Relaxed structures: SnBiSbTe4

Sheets with different numbers of (0001) layers were taken from layered SnBiSbTe4, stacked as in the bulk. Each sheet stands free in vacuum, and its atoms and in-plane lattice relaxed.

SnBiSbTe4 (R3m), relaxed in optB88-vdW (CP2K):
{"group": "R3m", "cell": {"a": 4.488, "c": 42.635}, "sites": [["Bi", "3a", 0, 0, 0.5734], ["Sb", "3a", 0, 0, 0.4264], ["Sn", "3a", 0, 0, 0.0011], ["Te", "3a", 0, 0, 0.1321], ["Te", "3a", 0, 0, 0.2889], ["Te", "3a", 0, 0, 0.7124], ["Te", "3a", 0, 0, 0.8657]]}

A sheet of SnBiSbTe4 (R3m), 1 layer, relaxed in optB88-vdW (CP2K):
7
Lattice="4.4542 0 0 -2.2271 3.8574 0 0 0 24.1831" pbc="T T F"
Te 0 0 6.381
Bi 2.227 1.286 8.13
Te 0 2.572 10.246
Sn 0 0 12.187
Te 2.227 1.286 14.11
Sb 0 2.572 16.138
Te 0 0 17.812

A sheet of SnBiSbTe4 (R3m), 2 layers, relaxed in optB88-vdW (CP2K):
14
Lattice="4.4702 0 0 -2.2351 3.8713 0 0 0 38.0941" pbc="T T F"
Te 0 0 6.214
Bi 2.235 1.29 7.953
Te 0 2.581 10.067
Sn 0 0 11.994
Te 2.235 1.29 13.921
Sb 0 2.581 15.934
Te 0 0 17.612
Te 2.235 1.29 20.491
Bi 0 2.581 22.246
Te 0 0 24.346
Sn 2.235 1.29 26.292
Te 0 2.581 28.199
Sb 0 0 30.225
Te 2.235 1.29 31.889
